Relaxed structures: Al2CTe

Shear strain was applied to Al2CTe between [1-100] and [0001]. The strain is the decrease of the right angle between them, in hundredths of a radian. Indices refer to the conventional cell of the ordered crystal (R3m). Only the atoms relaxed in the strained cells.

Al2CTe (R3m), +1.5% shear strain between [1-100] and [0001], relaxed in PBEsol (Quantum ESPRESSO):
{"group": "Cm", "cell": {"a": 6.278, "b": 3.624, "c": 6.954, "beta": 106.65}, "sites": [["Al", "2a", 0.0293, 0, 0.0793], ["Al", "2a", 0.4691, 0, 0.4107], ["C", "2a", 0.3758, 0, 0.1204], ["Te", "2a", 0.3758, 0.5, 0.6396]]}

Al2CTe (R3m), +3% shear strain between [1-100] and [0001], relaxed in PBEsol (Quantum ESPRESSO):
{"group": "Cm", "cell": {"a": 6.278, "b": 3.624, "c": 6.925, "beta": 105.86}, "sites": [["Al", "2a", 0.0322, 0, 0.0792], ["Al", "2a", 0.4679, 0, 0.4107], ["C", "2a", 0.3781, 0, 0.1204], ["Te", "2a", 0.3718, 0.5, 0.6397]]}

Al2CTe (R3m), +4.5% shear strain between [1-100] and [0001], relaxed in PBEsol (Quantum ESPRESSO):
{"group": "Cm", "cell": {"a": 6.279, "b": 3.624, "c": 6.896, "beta": 105.07}, "sites": [["Al", "2a", 0.0352, 0, 0.0792], ["Al", "2a", 0.4666, 0, 0.4106], ["C", "2a", 0.3804, 0, 0.1201], ["Te", "2a", 0.3678, 0.5, 0.6402]]}
